Relaxed structures: Mn2AlB2

In Mn2AlB2, a fraction x of the Mn atoms was replaced by V. Every composition used one cell of 10 atoms with 4 of these sites, and the atoms and the lattice relaxed.

Mn3VAl2B4 (Cm), relaxed in PBEsol (VASP):
{"group": "Cm", "cell": {"a": 5.767, "b": 5.788, "c": 5.643, "beta": 104.8}, "sites": [["Al", "4b", 0.2494, 0.2497, 0.9979], ["B", "4b", 0.1468, 0.2515, 0.5877], ["B", "4b", 0.353, 0.25, 0.4115], ["Mn", "2a", 0.0739, 0.5, 0.2946], ["Mn", "2a", 0.4268, 0.5, 0.7107], ["Mn", "2a", 0.4277, 0, 0.7087], ["V", "2a", 0.0731, 0, 0.2918]]}

MnVAlB2 (C2/m), relaxed in PBEsol (VASP):
{"group": "C2/m", "cell": {"a": 5.845, "b": 5.85, "c": 5.684, "beta": 105.06}, "sites": [["Al", "4g", 0, 0.2512, 0], ["B", "8j", 0.1033, 0.247, 0.4125], ["Mn", "4i", 0.1763, 0, 0.7052], ["V", "4i", 0.176, 0.5, 0.7071]]}

MnV3Al2B4 (Cm), relaxed in PBEsol (VASP):
{"group": "Cm", "cell": {"a": 5.913, "b": 5.949, "c": 5.727, "beta": 104.96}, "sites": [["Al", "4b", 0.2496, 0.25, 0.9982], ["B", "4b", 0.1468, 0.2502, 0.5876], ["B", "4b", 0.3541, 0.2552, 0.4164], ["Mn", "2a", 0.4248, 0.5, 0.7007], ["V", "2a", 0.0715, 0.5, 0.2924], ["V", "2a", 0.076, 0, 0.296], ["V", "2a", 0.4267, 0, 0.7066]]}

V2AlB2 (Cmmm), spin-polarized, relaxed in r2SCAN (VASP):
{"group": "Cmmm", "cell": {"a": 2.973, "b": 11.134, "c": 3.095}, "sites": [["Al", "2a", 0, 0, 0], ["B", "4i", 0, 0.2079, 0], ["V", "4j", 0, 0.354, 0.5]]}
